Magnetic moments of BaCrAlO4 (C2)

The starting structure is that of BaAl2O4 (C2), with the Al on one of its sites replaced by Cr.

Method
VASP relaxed the atoms and the lattice in PBE+U, with PBE PAW potentials (O, Al, Cr_pv, Ba_sv_GW), a 520 eV cutoff, Gaussian smearing of 0.05 eV, U = 3.7 eV on Cr d and 5×5×3 k-points along the computed cell's own vectors. r2SCAN was run once at that geometry, with no U, from the same starting spins. Its potential for Cr has the 3p shell in the core. The spins are collinear and spin–orbit coupling is left out, so no moment has an orbital part. An atom's moment is the part within a sphere round it, so the atoms' moments needn't add up to the cell's. In a test, such moments on V to Ni lay typically 0.2 to 0.4 μB from measured ordered moments. In a test, a search of spin orders like the one below ended with antiparallel spins for three in four known antiferromagnets, and with parallel ones for seven in eight ferromagnets.

Computing times, on virtual CPUs of a shared Intel Xeon server
Method | k-points | Work | Runs | Total CPU time
PBE+U (VASP) | 5×5×3 | 1 cell of 14 atoms, relaxed | 8 | 2.8 h
r2SCAN (VASP) | 5×5×3 | 1 cell of 14 atoms, fixed geometry | 1 | 31 min
A total includes any relaxation, mostly from another method's geometry, and further runs for band edges, spin states, other properties or references, whose cells and meshes can differ.

The atoms moved far, or the cell changed much in shape, as it relaxed. So its bonds may not be those of the starting structure. The PBE+U formation energy is against the pure elements, each relaxed by the same method but with no U on Cr. It includes the fitted corrections of Wang et al. (2021) that the Materials Project uses: −0.687 eV for each O and −1.999 eV for each Cr. In a test on known compounds, such values lay typically 0.05 eV per atom from measured enthalpies, and over 0.18 in one case of ten. It doesn't show whether the crystal is stable against other compounds.

Structure
The crystal is monoclinic, C2 (No. 5), with a = 9.148 Å, b = 5.333 Å, c = 9.047 Å, β = 90.6°. These and the sites are of the conventional cell, and the computed one has 14 atoms.

Element | Site | Position | Spin moment in PBE+U (μB) | Spin moment in r2SCAN (μB)
O | 4c | 0.3182, 0.0966, 0.2516 | −0.01 | 0.01
O | 4c | 0.1818, 0.2111, 0.5192 | 0.00 | 0.00
O | 2b | 0, 0.6663, 1/2 | 0.00 | 0.00
O | 4c | 0.1725, 0.7365, 0.0901 | −0.03 | −0.01
O | 2a | 0, 0.3048, 0 | −0.05 | −0.04
Al | 4c | 0.3298, 0.0375, 0.4457 | 0.00 | 0.00
Cr | 4c | 0.3247, 0.9779, 0.0536 | 2.92 | 2.85
Ba | 4c | 0.0007, 0.0114, 0.2625 | 0.01 | 0.01

Results
Property | Method and value
Net spin moment of the 14-atom cell | PBE+U gives 6.00 μB, r2SCAN gives 6.00 μB
Formation energy | PBE+U gives −2.868 eV/atom
Volume | PBE+U gives 15.76 Å³ per atom

In PBE+U the state given has parallel spins, and a gap at the computed k-points. Its spins started with sizes of 4 μB on Cr. The crystal was first relaxed from a start with parallel spins, and two other patterns of signs were then tried at that geometry. The first state is the one given. The nearest other had antiparallel spins that cancel, and lay within 1 meV per atom of Cr of it, above or below. So small a difference leaves the true order open. The relaxation kept the symmetry of the atoms and their starting spins. Any distortions of under 0.02 Å were then averaged out.